Relaxed structures: HfTaW

In HfTaW, every W atom was replaced by V or Nb. Each began in the structure of HfTaW, and the atoms and the lattice relaxed within its symmetry.

HfTaW (Imma), relaxed in r2SCAN (our DFT code):
{"group": "Imma", "cell": {"a": 5.35, "b": 5.554, "c": 7.654}, "sites": [["Hf", "4e", 0, 0.25, 0.3762], ["Ta", "4a", 0, 0, 0], ["W", "4d", 0.25, 0.25, 0.75]]}

HfTaW (Imma), relaxed in PBEsol (our DFT code):
{"group": "Imma", "cell": {"a": 5.325, "b": 5.496, "c": 7.619}, "sites": [["Hf", "4e", 0, 0.25, 0.3761], ["Ta", "4a", 0, 0, 0], ["W", "4d", 0.25, 0.25, 0.75]]}

HfTaW (Imma), relaxed in LDA (VASP):
{"group": "Imma", "cell": {"a": 5.295, "b": 5.45, "c": 7.574}, "sites": [["Hf", "4e", 0, 0.25, 0.376], ["Ta", "4a", 0, 0, 0], ["W", "4d", 0.25, 0.25, 0.75]]}

HfTaW (Imma), relaxed in MS1 (VASP):
{"group": "Imma", "cell": {"a": 5.33, "b": 5.488, "c": 7.619}, "sites": [["Hf", "4e", 0, 0.25, 0.3762], ["Ta", "4a", 0, 0, 0], ["W", "4d", 0.25, 0.25, 0.75]]}

HfTaW (Imma), relaxed in r2SCAN+SOC (our DFT code):
{"group": "Imma", "cell": {"a": 5.349, "b": 5.549, "c": 7.651}, "sites": [["Hf", "4e", 0, 0.25, 0.3762], ["Ta", "4a", 0, 0, 0], ["W", "4d", 0.25, 0.25, 0.75]]}

HfTaW (Imma), relaxed in HSE06 (our DFT code):
{"group": "Imma", "cell": {"a": 5.338, "b": 5.591, "c": 7.636}, "sites": [["Hf", "4e", 0, 0.25, 0.3766], ["Ta", "4a", 0, 0, 0], ["W", "4d", 0.25, 0.25, 0.75]]}

HfTaW (Imma), relaxed in HISS+SOC (our DFT code):
{"group": "Imma", "cell": {"a": 5.337, "b": 5.594, "c": 7.622}, "sites": [["Hf", "4e", 0, 0.25, 0.3766], ["Ta", "4a", 0, 0, 0], ["W", "4d", 0.25, 0.25, 0.75]]}

HfTaV (Imma), relaxed in PBEsol (our DFT code):
{"group": "Imma", "cell": {"a": 5.273, "b": 5.508, "c": 7.251}, "sites": [["Hf", "4e", 0, 0.25, 0.3791], ["Ta", "4a", 0, 0, 0], ["V", "4d", 0.25, 0.25, 0.75]]}

HfTaV (Imma), relaxed in r2SCAN+SOC (our DFT code):
{"group": "Imma", "cell": {"a": 5.326, "b": 5.582, "c": 7.254}, "sites": [["Hf", "4e", 0, 0.25, 0.3801], ["Ta", "4a", 0, 0, 0], ["V", "4d", 0.25, 0.25, 0.75]]}

HfTaV (Imma), relaxed in HSE06 (our DFT code):
{"group": "Imma", "cell": {"a": 5.235, "b": 5.739, "c": 7.23}, "sites": [["Hf", "4e", 0, 0.25, 0.3807], ["Ta", "4a", 0, 0, 0], ["V", "4d", 0.25, 0.25, 0.75]]}

HfTaV (Imma), relaxed in HISS+SOC (our DFT code) (doubtful: the cells may be in different spin or electronic states, so their differences needn't come from the stated change):
{"group": "Imma", "cell": {"a": 5.187, "b": 5.723, "c": 7.459}, "sites": [["Hf", "4e", 0, 0.25, 0.3753], ["Ta", "4a", 0, 0, 0], ["V", "4d", 0.25, 0.25, 0.75]]}

HfTaNb (Imma), relaxed in PBEsol (our DFT code):
{"group": "Imma", "cell": {"a": 5.334, "b": 5.579, "c": 7.79}, "sites": [["Hf", "4e", 0, 0.25, 0.6255], ["Nb", "4c", 0.25, 0.25, 0.25], ["Ta", "4a", 0, 0, 0]]}

HfTaNb (Imma), relaxed in LDA (VASP):
{"group": "Imma", "cell": {"a": 5.303, "b": 5.524, "c": 7.717}, "sites": [["Hf", "4e", 0, 0.25, 0.6253], ["Nb", "4c", 0.25, 0.25, 0.25], ["Ta", "4a", 0, 0, 0]]}

HfTaNb (Imma), relaxed in MS1 (VASP):
{"group": "Imma", "cell": {"a": 5.368, "b": 5.572, "c": 7.792}, "sites": [["Hf", "4e", 0, 0.25, 0.6256], ["Nb", "4c", 0.25, 0.25, 0.25], ["Ta", "4a", 0, 0, 0]]}

HfTaNb (Imma), relaxed in r2SCAN+SOC (our DFT code):
{"group": "Imma", "cell": {"a": 5.345, "b": 5.662, "c": 7.847}, "sites": [["Hf", "4e", 0, 0.25, 0.6266], ["Nb", "4c", 0.25, 0.25, 0.25], ["Ta", "4a", 0, 0, 0]]}

HfTaNb (Imma), relaxed in HSE06 (our DFT code):
{"group": "Imma", "cell": {"a": 5.319, "b": 5.722, "c": 7.827}, "sites": [["Hf", "4e", 0, 0.25, 0.6271], ["Nb", "4c", 0.25, 0.25, 0.25], ["Ta", "4a", 0, 0, 0]]}

HfTaNb (Imma), relaxed in HISS+SOC (our DFT code):
{"group": "Imma", "cell": {"a": 5.315, "b": 5.755, "c": 7.795}, "sites": [["Hf", "4e", 0, 0.25, 0.3708], ["Nb", "4d", 0.25, 0.25, 0.75], ["Ta", "4a", 0, 0, 0]]}

HfTaNb (Imma), held on the lattice of HfTaW, relaxed in r2SCAN (our DFT code):
{"group": "Imma", "cell": {"a": 5.35, "b": 5.554, "c": 7.654}, "sites": [["Hf", "4e", 0, 0.25, 0.3739], ["Nb", "4d", 0.25, 0.25, 0.75], ["Ta", "4a", 0, 0, 0]]}

HfTaNb (Imma), held on the lattice of HfTaW, relaxed in PBEsol (our DFT code):
{"group": "Imma", "cell": {"a": 5.325, "b": 5.496, "c": 7.619}, "sites": [["Hf", "4e", 0, 0.25, 0.3745], ["Nb", "4d", 0.25, 0.25, 0.75], ["Ta", "4a", 0, 0, 0]]}

HfTaNb (Imma), held on the lattice of HfTaW, relaxed in r2SCAN+SOC (our DFT code):
{"group": "Imma", "cell": {"a": 5.349, "b": 5.549, "c": 7.652}, "sites": [["Hf", "4e", 0, 0.25, 0.3738], ["Nb", "4d", 0.25, 0.25, 0.75], ["Ta", "4a", 0, 0, 0]]}

HfTaNb (Imma), held on the lattice of HfTaW, relaxed in HSE06 (our DFT code):
{"group": "Imma", "cell": {"a": 5.338, "b": 5.591, "c": 7.637}, "sites": [["Hf", "4e", 0, 0.25, 0.3732], ["Nb", "4d", 0.25, 0.25, 0.75], ["Ta", "4a", 0, 0, 0]]}

HfTaNb (Imma), held on the lattice of HfTaW, relaxed in HISS+SOC (our DFT code):
{"group": "Imma", "cell": {"a": 5.337, "b": 5.594, "c": 7.622}, "sites": [["Hf", "4e", 0, 0.25, 0.3722], ["Nb", "4d", 0.25, 0.25, 0.75], ["Ta", "4a", 0, 0, 0]]}
